Relaxed structures: Sr2PbTiO6

The crystal structure of Sr2PbTiO6 was changed from P4/mmm to P4mm or I4/m. The composition was held, and the atoms and the lattice relaxed within each structure's symmetry.

Sr2PbTiO6 (P4/mmm), unstable to distortion according to a learned potential, relaxed in PBEsol (GPAW):
{"group": "P4/mmm", "cell": {"a": 4.073, "c": 8.103}, "sites": [["O", "2e", 0, 0.5, 0.5], ["O", "2f", 0, 0.5, 0], ["O", "2h", 0.5, 0.5, 0.2335], ["Pb", "1d", 0.5, 0.5, 0.5], ["Sr", "2g", 0, 0, 0.2322], ["Ti", "1c", 0.5, 0.5, 0]]}

Sr2PbTiO6 (P4mm), relaxed in PBEsol (GPAW):
{"group": "P4mm", "cell": {"a": 3.939, "c": 8.992}, "sites": [["O", "1a", 0, 0, 0.0002], ["O", "1a", 0, 0, 0.4613], ["O", "2c", 0, 0.5, 0.2368], ["O", "2c", 0, 0.5, 0.6884], ["Pb", "1a", 0, 0, 0.7671], ["Sr", "1b", 0.5, 0.5, 0.0616], ["Sr", "1b", 0.5, 0.5, 0.5051], ["Ti", "1a", 0, 0, 0.2665]]}
